Relaxed structures: Ti4AuSbN2

One point defect at a time was put into Ti4AuSbN2: N vacancy; Sb vacancy. The perfect cell has 32 atoms. Its lattice was held, and the atoms relaxed.

Ti4AuSbN2 (P-6m2), relaxed in r2SCAN:
{"group": "P-6m2", "cell": {"a": 3.132, "c": 13.1}, "sites": [["Au", "1a", 0, 0, 0], ["N", "2i", "2/3", "1/3", 0.248], ["Sb", "1d", "1/3", "2/3", 0.5], ["Ti", "2g", 0, 0, 0.3317], ["Ti", "2h", "1/3", "2/3", 0.1669]]}

Ti4AuSbN2 (P-6m2), relaxed in PBEsol:
{"group": "P-6m2", "cell": {"a": 3.102, "c": 13.056}, "sites": [["Au", "1a", 0, 0, 0], ["N", "2i", "2/3", "1/3", 0.248], ["Sb", "1d", "1/3", "2/3", 0.5], ["Ti", "2g", 0, 0, 0.3314], ["Ti", "2h", "1/3", "2/3", 0.1672]]}

Ti4AuSbN2 (P-6m2), relaxed in r2SCAN+SOC:
{"group": "P-6m2", "cell": {"a": 3.13, "c": 13.085}, "sites": [["Au", "1a", 0, 0, 0], ["N", "2h", "1/3", "2/3", 0.2477], ["Sb", "1f", "2/3", "1/3", 0.5], ["Ti", "2g", 0, 0, 0.3316], ["Ti", "2i", "2/3", "1/3", 0.1663]]}

A neutral N vacancy in Ti4AuSbN2 (P-6m2), 32-atom cell, relaxed in r2SCAN:
{"group": "P3m1", "cell": {"a": 6.265, "c": 13.1}, "sites": [["Au", "1a", 0, 0, 0.9971], ["Au", "3d", 0.0022, 0.5011, 0.0019], ["N", "1b", "1/3", "2/3", 0.7523], ["N", "3d", 0.3346, 0.1673, 0.7528], ["N", "3d", 0.335, 0.1675, 0.2475], ["Sb", "1c", "2/3", "1/3", 0.4968], ["Sb", "3d", 0.1663, 0.3327, 0.5007], ["Ti", "1a", 0, 0, 0.3309], ["Ti", "1a", 0, 0, 0.6695], ["Ti", "1c", "2/3", "1/3", 0.1675], ["Ti", "1c", "2/3", "1/3", 0.8361], ["Ti", "3d", 0.1598, 0.3196, 0.1639], ["Ti", "3d", 0.1675, 0.335, 0.8331], ["Ti", "3d", 0.5001, 0.0002, 0.6683], ["Ti", "3d", 0.5018, 0.0036, 0.3324]]}

A neutral N vacancy in Ti4AuSbN2 (P-6m2), 32-atom cell, relaxed in PBEsol:
{"group": "P3m1", "cell": {"a": 6.203, "c": 13.056}, "sites": [["Au", "1c", "2/3", "1/3", 0.997], ["Au", "3d", 0.1656, 0.3311, 0.0018], ["N", "1a", 0, 0, 0.7521], ["N", "3d", 0.001, 0.5005, 0.7527], ["N", "3d", 0.0013, 0.5006, 0.2477], ["Sb", "1b", "1/3", "2/3", 0.4972], ["Sb", "3d", 0.3336, 0.1668, 0.5005], ["Ti", "1b", "1/3", "2/3", 0.1677], ["Ti", "1b", "1/3", "2/3", 0.8355], ["Ti", "1c", "2/3", "1/3", 0.3306], ["Ti", "1c", "2/3", "1/3", 0.6697], ["Ti", "3d", 0.1669, 0.3338, 0.6687], ["Ti", "3d", 0.1693, 0.3386, 0.3326], ["Ti", "3d", 0.332, 0.166, 0.8328], ["Ti", "3d", 0.3471, 0.1736, 0.164]]}

A neutral N vacancy in Ti4AuSbN2 (P-6m2), 32-atom cell, relaxed in r2SCAN+SOC:
{"group": "P3m1", "cell": {"a": 6.261, "c": 13.085}, "sites": [["Au", "1c", "2/3", "1/3", 0.9974], ["Au", "3d", 0.1655, 0.3309, 0.0018], ["N", "1a", 0, 0, 0.7526], ["N", "3d", 0.0012, 0.5006, 0.7531], ["N", "3d", 0.0017, 0.5008, 0.2472], ["Sb", "1b", "1/3", "2/3", 0.4967], ["Sb", "3d", 0.3339, 0.167, 0.5007], ["Ti", "1b", "1/3", "2/3", 0.1668], ["Ti", "1b", "1/3", "2/3", 0.8366], ["Ti", "1c", "2/3", "1/3", 0.3306], ["Ti", "1c", "2/3", "1/3", 0.6697], ["Ti", "3d", 0.1668, 0.3336, 0.6685], ["Ti", "3d", 0.1685, 0.337, 0.3322], ["Ti", "3d", 0.3318, 0.1659, 0.8338], ["Ti", "3d", 0.347, 0.1735, 0.1633]]}

A neutral Sb vacancy in Ti4AuSbN2 (P-6m2), 32-atom cell, relaxed in r2SCAN (doubtful: the cell, or its vacuum, may be too small for this result):
{"group": "P-6m2", "cell": {"a": 6.265, "c": 13.1}, "sites": [["Au", "1c", "1/3", "2/3", 0], ["Au", "3j", 0.3324, 0.1662, 0], ["N", "2i", "2/3", "1/3", 0.2507], ["N", "6n", 0.1671, 0.3341, 0.2473], ["Sb", "3k", 0.5, 0.0001, 0.5], ["Ti", "2g", 0, 0, 0.1662], ["Ti", "2h", "1/3", "2/3", 0.3307], ["Ti", "6n", 0.3295, 0.1647, 0.3313], ["Ti", "6n", 0.5001, 0.0002, 0.1654]]}

A neutral Sb vacancy in Ti4AuSbN2 (P-6m2), 32-atom cell, relaxed in PBEsol (doubtful: the cell, or its vacuum, may be too small for this result):
{"group": "P-6m2", "cell": {"a": 6.203, "c": 13.056}, "sites": [["Au", "1c", "1/3", "2/3", 0], ["Au", "3j", 0.3318, 0.1659, 0], ["N", "2i", "2/3", "1/3", 0.2505], ["N", "6n", 0.1667, 0.3334, 0.2479], ["Sb", "3k", 0.5001, 0.0002, 0.5], ["Ti", "2g", 0, 0, 0.1673], ["Ti", "2h", "1/3", "2/3", 0.3306], ["Ti", "6n", 0.3316, 0.1658, 0.3312], ["Ti", "6n", 0.5, 0, 0.1661]]}

A neutral Sb vacancy in Ti4AuSbN2 (P-6m2), 32-atom cell, relaxed in r2SCAN+SOC (doubtful: the cell, or its vacuum, may be too small for this result):
{"group": "P-6m2", "cell": {"a": 6.261, "c": 13.085}, "sites": [["Au", "1a", 0, 0, 0], ["Au", "3j", 0.5005, 0.0009, 0], ["N", "2h", "1/3", "2/3", 0.2504], ["N", "6n", 0.3326, 0.1663, 0.247], ["Sb", "3k", 0.1667, 0.3334, 0.5], ["Ti", "2g", 0, 0, 0.3305], ["Ti", "2i", "2/3", "1/3", 0.1656], ["Ti", "6n", 0.1668, 0.3336, 0.1649], ["Ti", "6n", 0.502, 0.0039, 0.3311]]}
